Relaxed structures from a DFT study of Si on Se's site in ZnSe (F-43m)

They can include metastable forms and reference structures, such as a clean host or a free molecule. Learned potentials proposed many of the starting structures, and made any amorphous part.

A periodic cell (Se63SiZn64, charge +1, atomic moments summing to 0.6 μB), relaxed in r2SCAN:
128
Lattice="-11.333 0 11.333 0 11.333 11.333 -11.333 11.333 0" pbc="T T T"
Zn -8.507 8.504 0.01
Zn -2.865 5.679 2.831
Zn -11.325 8.533 2.825
Zn -5.665 8.491 2.857
Zn -0.284 3.113 3.111
Se -4.25 4.231 4.244
Se -7.083 7.067 4.255
Se -9.889 9.926 4.253
Se -12.757 12.698 4.255
Zn -2.861 2.829 5.689
Zn -5.668 5.654 5.669
Zn -14.166 8.506 5.661
Zn -8.488 8.495 5.671
Zn -2.834 8.474 5.665
Zn -11.292 11.307 5.697
Zn -5.633 11.302 5.702
Zn -8.465 14.136 5.715
Zn -11.337 17.011 5.693
Se -7.092 4.235 7.084
Se -9.924 7.088 7.077
Se -4.252 7.062 7.083
Se -12.755 9.921 7.085
Se -7.08 9.902 7.095
Se -15.603 12.737 7.098
Se -9.914 12.748 7.101
Se -12.749 15.566 7.081
Zn -5.682 2.842 8.51
Zn -8.498 5.682 8.475
Zn -17.007 8.507 8.501
Zn -11.333 8.507 8.499
Zn -5.669 8.481 8.501
Zn -0.027 8.493 8.498
Zn -14.164 11.334 8.513
Zn -8.493 11.325 8.511
Zn -2.874 11.303 8.461
Zn -11.333 14.167 8.519
Zn -5.673 14.167 8.5
Zn -14.172 16.99 8.501
Zn -8.504 17.006 8.515
Se -9.95 4.264 9.889
Se -12.763 7.093 9.913
Se -7.092 7.069 9.919
Se -15.592 9.92 9.921
Se -9.921 9.915 9.919
Se -4.261 9.904 9.912
Se -18.452 12.718 9.945
Se -12.752 12.748 9.923
Se -7.087 12.752 9.917
Se -15.589 15.569 9.924
Se -9.918 15.586 9.921
Se -12.757 18.403 9.917
Zn -8.479 2.936 11.275
Zn -11.325 5.711 11.316
Zn -5.657 5.676 11.328
Zn -14.172 8.51 11.337
Zn -8.499 8.508 11.327
Zn -2.836 8.501 11.322
Zn -11.334 11.335 11.338
Zn -5.682 11.326 11.322
Zn -2.887 14.141 11.293
Zn -14.162 14.165 11.343
Zn -8.506 14.166 11.335
Zn -11.334 17.001 11.339
Zn -5.688 17.006 11.333
Zn -16.988 11.317 11.365
Si -21.035 12.489 12.542
Se -12.767 4.247 12.697
Se -15.594 7.085 12.745
Se -9.924 7.093 12.75
Se -7.091 9.915 12.75
Se -9.921 12.749 12.75
Se -4.271 12.75 12.742
Se -7.092 15.585 12.748
Se -12.743 21.272 12.72
Se -18.422 9.918 12.772
Se -12.754 9.915 12.751
Se -15.584 12.749 12.758
Se -18.416 15.582 12.768
Se -12.751 15.585 12.752
Se -15.583 18.42 12.751
Se -9.922 18.423 12.753
Zn -2.867 11.311 14.121
Zn -8.492 5.707 14.15
Zn -11.344 8.51 14.17
Zn -5.672 8.506 14.162
Zn -14.165 11.332 14.173
Zn -8.511 11.333 14.161
Zn -19.793 11.423 14.228
Zn -16.981 14.164 14.187
Zn -11.336 14.168 14.165
Zn -5.691 14.166 14.161
Zn -14.157 17.013 14.164
Zn -8.508 17.001 14.165
Se -12.746 7.057 15.574
Se -15.572 9.901 15.589
Se -9.923 9.914 15.582
Se -7.095 12.747 15.579
Se -18.354 12.753 15.647
Se -12.754 12.75 15.581
Se -21.202 15.577 15.596
Se -15.578 15.6 15.582
Se -9.922 15.584 15.579
Se -18.42 18.423 15.587
Se -12.744 18.442 15.569
Se -15.588 21.255 15.582
Zn -8.509 8.508 16.998
Zn -11.345 11.332 16.992
Zn -5.684 11.334 16.99
Zn -14.17 14.17 16.991
Zn -8.514 14.165 16.989
Zn -16.998 17.008 17
Zn -11.335 17.016 16.98
Se -12.757 9.902 18.404
Se -9.93 12.749 18.41
Se -15.586 12.759 18.414
Se -18.416 15.601 18.428
Se -12.761 15.605 18.396
Se -21.25 18.418 18.424
Se -15.589 18.43 18.413
Se -18.425 21.252 18.416
Zn -8.533 11.319 19.812
Zn -11.365 14.169 19.792
Zn -14.175 17.009 19.823
Se -12.818 12.762 21.178
Se -15.6 15.602 21.243
Se -18.426 18.432 21.255
Se -21.268 21.254 21.255
Zn -11.393 11.433 22.603

A periodic cell (Se63SiZn64, charge +3, atomic moments summing to 0.5 μB), relaxed in r2SCAN:
128
Lattice="-11.333 0 11.333 0 11.333 11.333 -11.333 11.333 0" pbc="T T T"
Zn -5.664 8.481 2.846
Zn -3.145 5.977 3.17
Zn -8.171 11.017 3.168
Zn -11.554 14.433 3.375
Se -4.25 4.187 4.268
Se -7.079 7.064 4.26
Se -9.937 9.895 4.283
Se -12.775 12.684 4.343
Zn -5.648 0.012 5.66
Zn -5.678 5.636 5.683
Zn -14.147 8.509 5.666
Zn -8.5 8.459 5.703
Zn -2.822 8.489 5.677
Zn -5.656 11.313 5.663
Zn -11.287 11.326 5.766
Zn -14.168 14.163 5.768
Zn -8.454 14.158 5.766
Zn -11.292 17.043 5.777
Se -7.07 4.177 7.077
Se -9.945 7.049 7.103
Se -4.246 7.055 7.072
Se -12.732 9.896 7.11
Se -7.078 9.895 7.077
Se -15.583 12.731 7.125
Se -9.886 12.753 7.126
Se -12.722 15.589 7.112
Zn -8.276 5.824 8.311
Zn -2.975 11.2 8.339
Zn -16.987 8.513 8.498
Zn -11.33 8.504 8.541
Zn -5.665 8.472 8.486
Zn -14.135 11.328 8.525
Zn -8.464 11.318 8.513
Zn -16.955 14.167 8.54
Zn -11.312 14.173 8.538
Zn -5.666 14.164 8.504
Zn -14.146 17.023 8.51
Se -10.006 4.033 9.914
Se -12.751 7.048 9.923
Se -15.56 9.905 9.927
Se -9.9 9.913 9.918
Se -4.27 9.882 9.908
Se -18.394 12.721 9.942
Se -12.727 12.744 9.925
Se -7.07 12.75 9.918
Se -15.547 15.587 9.927
Se -9.897 15.595 9.923
Se -12.726 18.436 9.924
Se -7.066 7.067 9.953
Zn -2.947 14.023 11.192
Zn -11.247 5.757 11.277
Zn -14.123 8.524 11.337
Zn -8.485 8.537 11.333
Zn -2.773 8.555 11.323
Zn -11.303 11.343 11.334
Zn -5.678 11.318 11.314
Zn -14.122 14.171 11.334
Zn -8.503 14.159 11.327
Zn -11.323 17 11.329
Zn -5.707 16.986 11.322
Zn -16.878 17.056 11.335
Zn -8.531 19.828 11.33
Zn -16.925 11.338 11.353
Zn -19.486 14.293 11.353
Si -10.59 2.466 11.705
Se -12.364 3.824 12.539
Se -15.584 7.083 12.719
Se -9.889 7.083 12.745
Se -18.396 9.906 12.724
Se -12.73 9.924 12.747
Se -4.261 12.736 12.745
Se -12.733 15.592 12.749
Se -7.095 15.584 12.744
Se -9.911 18.418 12.748
Se -12.666 21.365 12.71
Se -7.067 9.912 12.753
Se -9.901 12.746 12.751
Se -15.541 12.751 12.756
Se -18.298 15.68 12.829
Se -15.514 18.478 12.759
Zn -11.316 8.531 14.141
Zn -2.837 11.328 14.132
Zn -11.33 14.16 14.143
Zn -5.702 14.16 14.131
Zn -11.329 19.847 14.116
Zn -8.456 5.75 14.184
Zn -14.151 11.319 14.177
Zn -8.487 11.335 14.156
Zn -16.902 14.168 14.18
Zn -14.13 17.018 14.157
Zn -8.501 17.002 14.161
Zn -16.965 19.861 14.17
Se -12.684 7.074 15.597
Se -15.575 9.894 15.579
Se -9.896 9.904 15.565
Se -12.741 12.746 15.57
Se -7.069 12.743 15.576
Se -18.393 12.8 15.588
Se -15.555 15.617 15.584
Se -9.915 15.576 15.562
Se -18.38 18.457 15.603
Se -12.728 18.455 15.563
Se -15.549 21.269 15.587
Se -21.144 15.654 15.679
Zn -11.332 11.313 16.947
Zn -8.521 14.148 16.948
Zn -11.333 16.997 16.937
Zn -8.476 8.537 17.012
Zn -14.168 14.158 16.956
Zn -16.978 17.022 17.003
Se -12.733 9.889 18.377
Se -9.905 12.714 18.369
Se -15.618 12.763 18.363
Se -18.38 15.613 18.438
Se -12.776 15.618 18.351
Se -15.568 18.436 18.416
Se -18.389 21.275 18.424
Se -21.21 18.472 18.46
Zn -11.463 14.061 19.618
Zn -8.498 11.332 19.812
Zn -14.177 16.997 19.804
Zn -11.328 8.533 19.857
Zn -19.819 17.013 19.854
Se -12.919 12.687 21.019
Se -15.581 15.603 21.247
Se -18.409 18.447 21.256
Se -21.244 21.312 21.27
Zn -11.41 11.452 22.486

A periodic cell (Se26SiZn27, charge +3, atomic moments summing to 0.4 μB), relaxed in r2SCAN:
54
Lattice="-8.4998 0 8.4998 0 8.4998 8.4998 -8.4998 8.4998 0" pbc="T T T"
Zn -5.655 2.818 2.849
Zn -2.864 5.706 2.969
Zn -0.202 3.041 3.182
Zn -5.326 8.18 3.176
Se -4.213 4.188 4.282
Se -7.09 7.037 4.295
Se -9.915 9.851 4.298
Zn -5.515 5.722 5.615
Zn -2.85 8.367 5.648
Zn -11.33 5.671 5.676
Zn -8.453 8.503 5.734
Zn -11.302 11.305 5.73
Zn -5.658 11.282 5.748
Zn -8.468 14.117 5.731
Se -7.118 4.255 7.072
Se -9.933 7.093 7.079
Se -12.74 9.86 7.107
Se -7.063 9.889 7.134
Se -9.888 12.71 7.124
Se -4.209 7.048 7.158
Zn -0.197 8.181 8.306
Zn -5.452 2.969 8.367
Zn -8.491 5.822 8.51
Zn -11.287 8.51 8.546
Zn -5.658 8.489 8.526
Zn -8.482 11.306 8.532
Zn -2.979 11.326 8.532
Zn -11.296 14.107 8.538
Zn -5.668 14.103 8.56
Si -8.23 2.653 8.699
Se -9.887 4.214 9.899
Se -12.702 7.03 9.92
Se -9.885 9.889 9.945
Se -7.065 12.702 9.944
Se -7.051 7.078 9.955
Se -4.253 9.881 9.953
Se -12.739 12.724 9.981
Se -9.914 15.544 9.985
Zn -8.484 8.49 11.344
Zn -11.284 11.292 11.33
Zn -8.453 14.111 11.33
Zn -14.151 14.183 11.357
Zn -11.353 16.992 11.353
Se -7.056 9.883 12.748
Se -9.935 12.764 12.741
Se -9.844 7.042 12.795
Se -12.681 9.923 12.825
Se -15.506 12.735 12.809
Se -12.74 15.571 12.77
Zn -8.485 11.336 14.006
Zn -14.156 16.992 14.154
Se -9.875 9.966 15.627
Se -12.747 12.759 15.586
Se -15.513 15.541 15.603

A periodic cell (Se26SiZn27, charge +1, atomic moments summing to 1.6 μB), relaxed in r2SCAN:
54
Lattice="-8.4998 0 8.4998 0 8.4998 8.4998 -8.4998 8.4998 0" pbc="T T T"
Zn -0.047 2.886 2.865
Zn -5.636 8.481 2.867
Se -4.264 4.264 4.237
Se -7.109 7.1 4.243
Se -9.933 9.92 4.256
Zn -8.502 2.85 5.652
Zn -2.844 2.888 5.663
Zn -11.34 5.686 5.661
Zn -5.657 5.699 5.656
Zn -8.508 8.522 5.684
Zn -5.678 11.349 5.675
Se -7.095 4.268 7.074
Se -9.922 7.09 7.08
Se -4.26 7.105 7.082
Se -12.748 9.917 7.071
Se -7.089 9.928 7.083
Se -9.916 12.763 7.087
Zn -5.635 2.888 8.455
Zn -8.503 5.694 8.499
Zn -2.837 5.697 8.475
Zn -11.318 8.522 8.494
Zn -5.681 8.521 8.503
Zn -0.051 8.481 8.454
Zn -8.502 11.345 8.501
Zn -2.853 11.349 8.5
Zn -5.678 14.163 8.496
Se -9.931 4.268 9.908
Se -12.762 7.1 9.89
Se -7.089 7.094 9.914
Se -9.919 9.929 9.914
Se -4.259 9.928 9.913
Si -15.598 9.966 9.91
Se -12.75 12.767 9.92
Se -7.091 12.758 9.914
Se -9.924 15.596 9.932
Zn -11.349 5.701 11.345
Zn -5.678 5.694 11.326
Zn -8.5 8.521 11.321
Zn -2.862 8.522 11.33
Zn -11.327 11.349 11.325
Zn -5.679 11.344 11.323
Zn -8.506 14.165 11.328
Se -9.921 7.104 12.743
Se -12.76 9.944 12.742
Se -7.091 9.929 12.742
Se -9.926 12.761 12.749
Se -12.757 15.589 12.746
Se -15.585 12.766 12.753
Zn -5.675 8.522 14.14
Zn -8.525 5.698 14.167
Zn -11.343 8.516 14.159
Se -9.924 9.943 15.579
Se -12.753 12.762 15.576
Se -15.572 15.598 15.581

A periodic cell (Se26SiZn27, charge +4), relaxed in HSE06:
54
Lattice="-8.4998 0 8.4998 0 8.4998 8.4998 -8.4998 8.4998 0" pbc="T T T"
Zn -2.955 5.805 3.043
Zn -5.348 8.204 3.162
Zn -0.244 3.076 3.281
Se -4.21 4.166 4.287
Se -7.106 7.046 4.289
Se -9.924 9.83 4.31
Zn -5.493 5.773 5.57
Zn -2.898 8.321 5.59
Zn -11.338 5.675 5.677
Zn -8.456 8.508 5.753
Zn -11.291 11.281 5.751
Zn -5.663 11.275 5.768
Zn -8.435 14.087 5.758
Se -7.163 4.207 7.113
Se -9.943 7.094 7.076
Se -12.746 9.84 7.107
Se -7.067 9.889 7.143
Se -9.892 12.706 7.131
Se -4.2 7.039 7.177
Zn -5.342 3.052 8.294
Zn -0.25 8.101 8.264
Zn -8.476 5.885 8.503
Zn -11.273 8.519 8.546
Zn -5.665 8.496 8.527
Zn -8.483 11.305 8.535
Zn -3.039 11.32 8.528
Zn -11.284 14.091 8.57
Zn -5.679 14.09 8.558
Si -8.209 2.609 8.692
Se -9.77 4.102 9.81
Se -12.715 7.042 9.904
Se -9.884 9.891 9.944
Se -7.072 12.701 9.943
Se -7.04 7.084 9.961
Se -4.264 9.874 9.959
Se -12.741 12.729 10.007
Se -9.923 15.548 10.004
Zn -8.48 8.501 11.325
Zn -11.271 11.291 11.326
Zn -5.669 11.317 11.334
Zn -8.457 14.105 11.324
Zn -2.87 8.493 11.36
Zn -14.154 14.196 11.366
Se -7.051 9.873 12.735
Se -9.95 12.777 12.735
Se -9.806 7.03 12.802
Se -12.68 9.932 12.824
Se -15.483 12.729 12.814
Se -12.741 15.569 12.774
Zn -8.479 11.346 13.929
Zn -5.66 8.49 14.141
Se -12.752 12.764 15.581
Se -15.5 15.547 15.603
Se -9.807 10.028 15.677

A periodic cell (Se26SiZn27, charge +3, net moment 1 μB), relaxed in HSE06:
54
Lattice="-8.4998 0 8.4998 0 8.4998 8.4998 -8.4998 8.4998 0" pbc="T T T"
Zn -2.832 0.011 2.831
Zn -3.091 5.841 3.086
Zn -5.458 8.171 3.151
Zn -8.686 11.562 3.391
Se -4.227 4.104 4.266
Se -7.123 6.964 4.358
Se -9.918 9.822 4.372
Zn -2.947 8.381 5.54
Zn -5.55 5.595 5.65
Zn -8.457 8.465 5.802
Zn -11.293 11.297 5.792
Zn -5.644 11.294 5.776
Zn -8.473 14.188 5.76
Se -7.202 4.082 7.073
Se -9.945 7.047 7.129
Se -4.261 7.022 7.098
Se -7.064 9.896 7.149
Se -9.884 12.75 7.125
Se -12.766 9.882 7.151
Zn -2.928 11.203 8.401
Zn -8.439 5.757 8.475
Zn -11.285 8.52 8.548
Zn -5.649 8.478 8.519
Zn -8.497 11.32 8.53
Zn -5.732 14.117 8.503
Zn -11.206 14.265 8.509
Zn -13.829 11.486 8.558
Si -7.765 2.462 8.842
Se -9.504 3.788 9.717
Se -12.774 7.053 9.889
Se -7.061 7.064 9.932
Se -9.907 9.911 9.948
Se -4.245 9.89 9.93
Se -7.099 12.731 9.933
Se -9.816 15.72 9.912
Se -12.631 12.895 9.999
Zn -8.497 8.487 11.304
Zn -11.307 11.33 11.326
Zn -5.71 11.292 11.291
Zn -8.508 14.175 11.28
Zn -5.641 5.744 11.377
Se -9.875 7.011 12.726
Se -12.806 9.945 12.707
Se -7.089 9.881 12.722
Se -9.958 12.812 12.702
Se -12.724 15.624 12.783
Se -15.467 12.806 12.874
Zn -8.635 11.26 13.956
Zn -5.678 8.518 14.156
Zn -11.353 14.174 14.172
Se -10.084 9.877 15.364
Se -12.737 12.768 15.616
Se -15.556 15.632 15.618
Zn -8.604 8.575 16.784

A periodic cell (Se26SiZn27, charge +2), relaxed in HSE06:
54
Lattice="-8.4998 0 8.4998 0 8.4998 8.4998 -8.4998 8.4998 0" pbc="T T T"
Zn -8.484 5.716 2.789
Zn -2.78 5.516 2.869
Zn -0.22 3.061 3.086
Se -7.068 7.16 4.163
Se -4.319 4.184 4.274
Se -9.923 9.846 4.268
Zn -2.617 3.052 5.471
Zn -5.697 5.768 5.593
Zn -2.859 8.4 5.599
Zn -8.442 8.472 5.703
Zn -5.625 11.251 5.676
Zn -8.516 14.076 5.702
Se -7.194 4.356 6.976
Se -9.961 7.121 7.072
Se -4.262 7.06 7.076
Se -7.07 9.895 7.095
Se -9.93 12.697 7.179
Se -13.247 9.677 7.6
Zn -5.413 3.462 8.216
Zn -2.867 11.271 8.446
Zn -8.537 5.747 8.505
Zn -2.781 5.786 8.523
Zn -5.665 8.484 8.495
Zn -8.47 11.263 8.544
Zn -5.629 14.03 8.505
Zn -11.309 8.38 8.665
Si -14.95 9.22 9.198
Se -9.883 4.158 9.84
Se -7.093 7.088 9.916
Se -9.916 9.877 9.948
Se -4.264 9.904 9.898
Se -7.098 12.712 9.938
Se -9.843 15.696 9.881
Se -12.692 6.866 9.964
Se -12.677 12.859 10.005
Zn -14.026 8.514 11.279
Zn -2.878 8.491 11.28
Zn -5.704 11.269 11.313
Zn -5.684 5.76 11.369
Zn -8.521 8.451 11.358
Zn -11.287 11.314 11.355
Se -12.701 9.892 12.734
Se -9.914 12.811 12.703
Se -9.895 6.967 12.756
Se -7.117 9.884 12.754
Se -15.514 12.712 12.768
Se -12.747 15.631 12.796
Zn -8.555 11.332 14.077
Zn -5.817 8.411 14.151
Zn -11.337 14.165 14.159
Se -10.01 9.923 15.429
Se -12.728 12.704 15.537
Se -15.591 15.446 15.627
Zn -8.576 8.642 16.812

A periodic cell (Se26SiZn27, charge +1, net moment 1 μB), relaxed in HSE06:
54
Lattice="-8.4998 0 8.4998 0 8.4998 8.4998 -8.4998 8.4998 0" pbc="T T T"
Zn -5.681 5.689 0.01
Zn -8.495 5.714 2.818
Zn -2.865 5.684 2.83
Zn -0.295 3.139 3.114
Se -4.251 4.229 4.242
Se -7.071 7.102 4.244
Se -9.928 9.87 4.258
Zn -5.66 5.683 5.639
Zn -2.866 2.838 5.69
Zn -11.336 5.692 5.658
Zn -0.008 5.687 5.69
Zn -2.835 8.447 5.658
Zn -8.459 8.493 5.694
Zn -5.643 11.319 5.71
Se -7.13 4.288 7.041
Se -9.932 7.105 7.078
Se -4.258 7.064 7.087
Se -12.803 9.884 7.126
Se -7.085 9.925 7.099
Se -9.918 12.733 7.08
Zn -5.628 3.004 8.41
Zn -8.495 5.723 8.482
Zn -2.818 5.683 8.489
Zn -11.321 8.503 8.534
Zn -5.669 8.503 8.492
Zn -8.498 11.347 8.515
Zn -2.891 11.327 8.464
Si -15.338 9.626 9.686
Se -9.939 4.26 9.859
Se -12.771 7.106 9.926
Se -7.094 7.098 9.913
Se -9.917 9.929 9.922
Se -4.271 9.925 9.907
Se -12.744 12.77 9.939
Se -7.093 12.771 9.915
Se -9.907 15.616 9.89
Zn -5.667 5.72 11.315
Zn -8.509 8.518 11.331
Zn -2.868 8.494 11.283
Zn -5.692 11.348 11.316
Zn -11.316 11.351 11.345
Zn -14.104 8.586 11.425
Se -9.907 7.056 12.732
Se -7.098 9.929 12.739
Se -9.922 12.799 12.73
Se -12.686 9.947 12.813
Se -15.538 12.754 12.765
Se -12.755 15.604 12.75
Zn -5.708 8.503 14.141
Zn -8.534 11.357 14.117
Se -9.991 9.957 15.503
Se -12.76 12.792 15.58
Se -15.597 15.61 15.603
Zn -8.593 8.609 16.91

A periodic cell (Se26SiZn27, charge -2), relaxed in HSE06:
54
Lattice="-8.4998 0 8.4998 0 8.4998 8.4998 -8.4998 8.4998 0" pbc="T T T"
Zn -5.661 2.847 2.836
Zn -8.512 5.696 2.848
Zn -11.306 8.492 2.843
Se -4.246 4.261 4.253
Se -7.076 7.074 4.257
Se -9.934 9.919 4.27
Zn -8.508 8.491 5.639
Zn -8.498 2.838 5.709
Zn -2.83 2.832 5.662
Zn -11.33 5.661 5.667
Zn -5.694 5.683 5.662
Zn -14.153 8.492 5.691
Se -7.054 4.259 7.07
Se -9.903 7.065 7.091
Se -4.241 7.084 7.072
Se -12.723 9.921 7.059
Se -7.086 9.912 7.079
Se -9.917 12.76 7.08
Zn -11.29 2.837 8.498
Zn -8.493 5.625 8.501
Zn -14.149 5.697 8.483
Zn -11.355 8.491 8.487
Zn -5.658 8.501 8.491
Zn -8.502 11.346 8.494
Zn -11.329 14.185 8.521
Zn -16.889 8.597 8.611
Zn -14.239 11.242 8.58
Se -9.928 4.261 9.938
Se -12.736 7.072 9.921
Se -7.079 7.08 9.916
Se -9.917 9.912 9.91
Se -4.245 9.912 9.922
Si -15.585 9.955 9.912
Se -12.727 12.766 9.896
Se -7.08 12.756 9.915
Se -9.925 15.57 9.914
Zn -14.278 8.602 11.216
Zn -11.333 5.682 11.306
Zn -8.504 8.502 11.338
Zn -16.917 11.245 11.253
Zn -11.369 11.339 11.336
Zn -14.166 14.129 11.33
Se -12.747 9.896 12.748
Se -12.752 15.566 12.743
Se -9.923 7.086 12.757
Se -7.074 9.912 12.754
Se -9.913 12.73 12.754
Se -15.6 12.764 12.766
Zn -14.161 11.339 14.125
Zn -11.332 8.554 14.165
Zn -16.974 14.184 14.166
Se -9.913 9.894 15.584
Se -12.744 12.729 15.582
Se -15.585 15.572 15.572

A periodic cell (Se26SiZn27, charge -1, net moment 1 μB), relaxed in HSE06:
54
Lattice="-8.4998 0 8.4998 0 8.4998 8.4998 -8.4998 8.4998 0" pbc="T T T"
Zn -5.664 2.837 2.832
Zn -8.508 5.677 2.84
Zn -11.291 8.507 2.822
Se -9.859 9.953 4.197
Se -4.238 4.232 4.258
Se -7.077 7.046 4.271
Zn -8.492 8.506 5.632
Zn -11.329 5.669 5.667
Zn -5.669 5.66 5.668
Zn -14.169 8.506 5.699
Zn -11.331 11.3 5.664
Zn -8.495 14.16 5.663
Se -7.108 4.272 7.07
Se -9.927 7.114 7.073
Se -4.242 7.065 7.08
Se -7.08 9.911 7.081
Se -12.799 9.952 7.136
Se -9.923 12.732 7.076
Zn -11.303 2.82 8.482
Zn -14.152 5.677 8.492
Zn -8.515 5.693 8.485
Zn -16.923 8.533 8.548
Zn -11.367 8.505 8.508
Zn -5.655 8.5 8.491
Zn -8.498 11.336 8.499
Zn -11.333 14.16 8.507
Zn -5.798 2.902 8.619
Se -9.919 4.266 9.897
Se -12.733 7.053 9.928
Se -7.079 7.088 9.918
Si -15.581 9.824 9.919
Se -9.917 9.911 9.917
Se -4.241 9.912 9.916
Se -7.08 12.745 9.916
Se -12.738 12.765 9.942
Se -9.925 15.554 9.904
Zn -8.355 2.905 11.213
Zn -11.328 5.661 11.325
Zn -14.232 8.532 11.283
Zn -8.505 8.5 11.341
Zn -11.353 11.32 11.354
Zn -14.142 14.196 11.351
Se -9.918 7.066 12.754
Se -12.739 9.881 12.759
Se -7.079 9.911 12.754
Se -9.917 12.735 12.755
Se -15.547 12.775 12.767
Se -12.727 15.616 12.764
Zn -14.14 11.32 14.148
Zn -11.33 8.515 14.167
Zn -8.517 11.319 14.187
Se -9.917 9.878 15.577
Se -12.737 12.735 15.583
Se -15.583 15.545 15.561

A periodic cell (Se26SiZn27), relaxed in HSE06:
54
Lattice="-8.4998 0 8.4998 0 8.4998 8.4998 -8.4998 8.4998 0" pbc="T T T"
Zn -2.787 0.014 2.797
Zn -2.833 5.652 2.84
Zn -5.703 8.481 2.846
Se -9.774 9.966 4.113
Se -4.237 4.198 4.252
Se -7.085 7.023 4.281
Zn -8.473 8.512 5.633
Zn -5.688 0.019 5.705
Zn -5.642 5.649 5.663
Zn -0.019 5.647 5.663
Zn -11.331 5.678 5.666
Zn -2.828 8.481 5.663
Zn -11.335 11.291 5.665
Se -7.152 4.3 7.049
Se -4.246 7.056 7.083
Se -9.951 7.156 7.057
Se -7.069 9.91 7.077
Se -9.922 12.695 7.075
Se -12.891 9.975 7.226
Zn -14.157 5.659 8.497
Zn -8.532 5.752 8.466
Zn -16.964 8.48 8.492
Zn -11.38 8.518 8.528
Zn -5.655 8.497 8.492
Zn -8.49 11.315 8.508
Zn -11.33 14.149 8.482
Zn -5.861 3.059 8.66
Se -9.921 4.28 9.857
Se -12.738 7.044 9.929
Se -7.078 7.093 9.919
Si -15.567 9.707 9.902
Se -9.926 9.912 9.925
Se -4.237 9.911 9.906
Se -7.081 12.732 9.913
Se -9.927 15.538 9.9
Se -12.732 12.783 9.973
Zn -8.327 3.055 11.2
Zn -8.505 8.501 11.337
Zn -5.674 11.317 11.321
Zn -8.505 14.157 11.331
Zn -5.62 5.753 11.364
Zn -11.343 11.31 11.367
Se -9.911 7.053 12.742
Se -12.732 9.869 12.767
Se -7.088 9.91 12.756
Se -9.926 12.748 12.754
Se -15.5 12.794 12.779
Se -12.709 15.66 12.78
Zn -14.118 11.308 14.169
Zn -8.537 11.312 14.164
Se -9.924 9.868 15.562
Se -12.73 12.747 15.582
Se -15.579 15.524 15.551
Zn -11.315 11.305 16.963

A periodic cell (Se26SiZn27, charge +2, net moment 2 μB), relaxed in HSE06:
54
Lattice="-8.4998 0 8.4998 0 8.4998 8.4998 -8.4998 8.4998 0" pbc="T T T"
Zn -2.826 5.57 2.863
Zn -0.259 3.087 3.077
Se -7.094 7.138 4.177
Se -4.324 4.201 4.259
Se -9.948 9.877 4.273
Zn -2.715 3.01 5.532
Zn -5.664 5.766 5.616
Zn -8.541 14.064 5.641
Zn -8.463 8.499 5.691
Zn -5.642 11.259 5.667
Se -7.176 4.38 6.984
Se -9.958 7.119 7.052
Se -4.24 7.094 7.07
Se -7.077 9.897 7.088
Se -9.937 12.697 7.144
Se -13.128 9.745 7.455
Zn -5.66 3.387 8.487
Zn -8.539 5.759 8.491
Zn -2.788 5.764 8.49
Zn -5.67 8.486 8.496
Zn -8.497 11.263 8.527
Zn -2.843 11.259 8.464
Zn -5.661 14.019 8.48
Zn -11.318 8.419 8.586
Si -14.818 9.545 9.146
Se -9.915 4.21 9.848
Se -12.721 6.909 9.897
Se -7.094 7.088 9.92
Se -9.938 9.877 9.934
Se -4.262 9.899 9.903
Se -7.102 12.692 9.924
Se -9.847 15.637 9.922
Se -12.655 12.879 10.005
Zn -14.025 8.397 11.318
Zn -8.523 8.469 11.346
Zn -2.867 8.498 11.286
Zn -11.302 11.321 11.35
Zn -5.707 11.264 11.317
Zn -8.488 14.149 11.316
Zn -5.669 5.758 11.362
Se -9.92 7.003 12.743
Se -12.728 9.886 12.715
Se -15.524 12.703 12.734
Se -9.91 12.764 12.739
Se -7.107 9.877 12.763
Se -12.727 15.618 12.781
Zn -5.763 8.417 14.142
Zn -11.309 8.472 14.139
Zn -8.521 11.32 14.128
Zn -11.337 14.151 14.158
Se -12.718 12.681 15.543
Se -15.576 15.403 15.538
Se -9.883 9.887 15.559
Zn -8.485 8.393 16.851

A periodic cell (Se26SiZn27, charge +4), relaxed in DD-RSH-CAM:
54
Lattice="-8.4998 0 8.4998 0 8.4998 8.4998 -8.4998 8.4998 0" pbc="T T T"
Zn -2.941 5.793 3.026
Zn -5.365 8.224 3.142
Zn -0.235 3.068 3.272
Se -4.206 4.165 4.288
Se -7.107 7.048 4.287
Se -9.921 9.822 4.304
Zn -5.508 5.759 5.581
Zn -2.883 8.336 5.601
Zn -11.339 5.674 5.676
Zn -8.456 8.506 5.753
Zn -11.29 11.27 5.751
Zn -5.661 11.274 5.768
Zn -8.422 14.086 5.76
Se -7.181 4.198 7.123
Se -9.949 7.097 7.071
Se -12.752 9.833 7.11
Se -7.067 9.888 7.144
Se -9.895 12.711 7.127
Se -4.196 7.038 7.175
Zn -5.352 3.039 8.307
Zn -0.239 8.11 8.275
Zn -8.481 5.892 8.502
Zn -11.274 8.518 8.546
Zn -5.663 8.493 8.526
Zn -8.485 11.305 8.533
Zn -3.042 11.322 8.525
Zn -11.284 14.091 8.581
Zn -5.679 14.089 8.557
Si -8.219 2.614 8.691
Se -9.765 4.102 9.798
Se -12.716 7.043 9.9
Se -9.883 9.892 9.944
Se -7.072 12.7 9.943
Se -7.039 7.085 9.963
Se -4.263 9.874 9.959
Se -12.748 12.726 10.014
Se -9.921 15.555 10.012
Zn -8.48 8.498 11.326
Zn -11.272 11.29 11.327
Zn -5.667 11.316 11.335
Zn -8.456 14.106 11.325
Zn -2.873 8.49 11.362
Zn -14.151 14.198 11.368
Se -7.05 9.872 12.735
Se -9.956 12.783 12.731
Se -9.804 7.026 12.805
Se -12.68 9.935 12.823
Se -15.474 12.726 12.808
Se -12.74 15.569 12.775
Zn -8.484 11.348 13.922
Zn -5.658 8.487 14.138
Se -12.753 12.769 15.577
Se -15.492 15.554 15.607
Se -9.8 10.042 15.682
